Crystal record: Hg3Zn5Se8 (P3m1)

Hg3Zn5Se8 was derived from Hg3Zn5S8 (P3m1; itself made from ZnS by substitution) by replacing S by Se.

The geometry is from PBE (VASP, 450 eV cutoff) under symmetry constraints. Values from the machine-learned potential PET-OMat-S follow a separate relaxation.

Computing times, on virtual CPUs of a shared server
Method | k-points | One run
PBE (VASP) | 7×7×1 | 5.1 min on 1 CPU
PET-OMat-S | n/a | under 1 s on 1 CPU
One run is the wall time to compute the 16-atom cell from scratch, at fixed geometry with those k-points, plus any analysis of its bands, orbitals and charges, which differs between methods.

Trigonal, P3m1 (No. 156), with a = 4.184 Å, c = 27.613 Å
Se 1a (0, 0, 0.4005), 1b (1/3, 2/3, 0.0283), 1c (2/3, 1/3, 0.7931), 1b (1/3, 2/3, 0.6552), 1c (2/3, 1/3, 0.1459), 1c (2/3, 1/3, 0.5382), 1b (1/3, 2/3, 0.2836), 1a (0, 0, 0.9103)
Zn 1c (2/3, 1/3, 0.8827), 1a (0, 0, 0.0003), 1b (1/3, 2/3, 0.1182), 1c (2/3, 1/3, 0.6278), 1b (1/3, 2/3, 0.3731)
Hg 1c (2/3, 1/3, 0.2428), 1b (1/3, 2/3, 0.7522), 1a (0, 0, 0.4974)

Zn has 4 Se at 2.47 to 2.54 Å; Hg has 4 Se at 2.67 to 2.68 Å.

Method | Formation energy (eV/atom) | Volume per atom (Å³) | Bulk modulus (GPa)
PBE | −0.487 | 26.17 | n/a
PET-OMat-S | −0.488 | 26.19 | 49

It has no band gap in PBE.

At 0 K, PET-OMat-S finds no imaginary vibration in a supercell of 64 atoms.